Relaxed structures: SiC

In SiC, every Si atom was replaced by Ge or Sn. Each began in the structure of SiC, and the atoms and the lattice relaxed within its symmetry.

GeC (R-3m), relaxed in PBE:
{"group": "R-3m", "cell": {"a": 3.253, "c": 16.526}, "sites": [["C", "6c", 0, 0, 0.0474], ["Ge", "6c", 0, 0, 0.4249]]}

SnC (R-3m), relaxed in PBE:
{"group": "R-3m", "cell": {"a": 3.578, "c": 18.476}, "sites": [["C", "6c", 0, 0, 0.0416], ["Sn", "6c", 0, 0, 0.422]]}

GeC (R-3m), held on the lattice of SiC, relaxed in PBE:
{"group": "R-3m", "cell": {"a": 3.097, "c": 16.026}, "sites": [["C", "6c", 0, 0, 0.0478], ["Ge", "6c", 0, 0, 0.4262]]}
